Relaxed structures: TaGe2

In TaGe2, a fraction x of the Ge atoms was replaced by As. Every composition used one cell of 9 atoms with 6 of these sites, and the atoms and the lattice relaxed.

TaGe2 (P6222), relaxed in LDA (VASP):
{"group": "P6_222", "cell": {"a": 4.926, "c": 6.71}, "sites": [["Ge", "6i", 0.1642, 0.3284, 0], ["Ta", "3c", 0, 0.5, "2/3"]]}

TaGeAs (P3212), relaxed in LDA (VASP):
{"group": "P3_212", "cell": {"a": 4.938, "c": 6.791}, "sites": [["As", "3b", 0.1611, 0.3223, "5/6"], ["Ge", "3b", 0.338, 0.169, 0.5], ["Ta", "3b", 0.0038, 0.5019, 0.5]]}

TaGeAs (P3212), relaxed in r2SCAN (our DFT code):
{"group": "P3_212", "cell": {"a": 4.997, "c": 6.82}, "sites": [["As", "3b", 0.1606, 0.3212, "5/6"], ["Ge", "3b", 0.3373, 0.1687, 0.5], ["Ta", "3b", 0.0034, 0.5017, 0.5]]}

TaGeAs (P3212), relaxed in OFR2 (VASP):
{"group": "P3_212", "cell": {"a": 4.978, "c": 6.81}, "sites": [["As", "3b", 0.1606, 0.3212, "5/6"], ["Ge", "3b", 0.3383, 0.1691, 0.5], ["Ta", "3b", 0.0036, 0.5018, 0.5]]}

TaGeAs (P3212), relaxed in HSE06 (our DFT code):
{"group": "P3_212", "cell": {"a": 4.983, "c": 6.803}, "sites": [["As", "3b", 0.1602, 0.3204, "5/6"], ["Ge", "3b", 0.3374, 0.1687, 0.5], ["Ta", "3b", 0.0036, 0.5018, 0.5]]}

TaGeAs (P3212), relaxed in HSE12s (our DFT code):
{"group": "P3_212", "cell": {"a": 4.976, "c": 6.794}, "sites": [["As", "3b", 0.0131, 0.5066, 0.5], ["Ge", "3b", 0.1649, 0.3297, "5/6"], ["Ta", "3b", 0.337, 0.1685, 0.5]]}

TaGeAs (P3212), relaxed in rev-vdW-DF2 (CP2K):
{"group": "P3_212", "cell": {"a": 5.046, "c": 6.887}, "sites": [["As", "3b", 0.1608, 0.3215, "5/6"], ["Ge", "3b", 0.34, 0.17, 0.5], ["Ta", "3b", 0.0056, 0.5028, 0.5]]}

Ta3GeAs5 (C2), relaxed in r2SCAN (our DFT code):
{"group": "C2", "cell": {"a": 4.978, "b": 8.584, "c": 7.008, "beta": 90.81}, "sites": [["As", "2a", 0, 0.1576, 0], ["As", "4c", 0.2451, 0.917, 0.3274], ["As", "4c", 0.2481, 0.0822, 0.6672], ["Ge", "2a", 0, 0.8363, 0], ["Ta", "2a", 0, 0.5027, 0], ["Ta", "4c", 0.2475, 0.2524, 0.327]]}

TaAs2 (P6222), relaxed in PBEsol (our DFT code):
{"group": "P6_222", "cell": {"a": 4.834, "c": 7.285}, "sites": [["As", "6i", 0.1651, 0.3303, 0], ["Ta", "3c", 0, 0.5, "2/3"]]}

TaAs2 (P6222), relaxed in LDA (VASP):
{"group": "P6_222", "cell": {"a": 4.814, "c": 7.259}, "sites": [["As", "6i", 0.1654, 0.3308, 0], ["Ta", "3c", 0, 0.5, "2/3"]]}

TaAs2 (P6222), relaxed in r2SCAN (our DFT code):
{"group": "P6_222", "cell": {"a": 4.867, "c": 7.328}, "sites": [["As", "6i", 0.1648, 0.3297, 0], ["Ta", "3c", 0, 0.5, "2/3"]]}

TaAs2 (P6222), relaxed in OFR2 (VASP):
{"group": "P6_222", "cell": {"a": 4.852, "c": 7.314}, "sites": [["As", "6i", 0.1652, 0.3304, 0], ["Ta", "3c", 0, 0.5, "2/3"]]}

TaAs2 (P6222), relaxed in HSE06 (our DFT code):
{"group": "P6_222", "cell": {"a": 4.844, "c": 7.308}, "sites": [["As", "6i", 0.1644, 0.3289, 0], ["Ta", "3c", 0, 0.5, "2/3"]]}
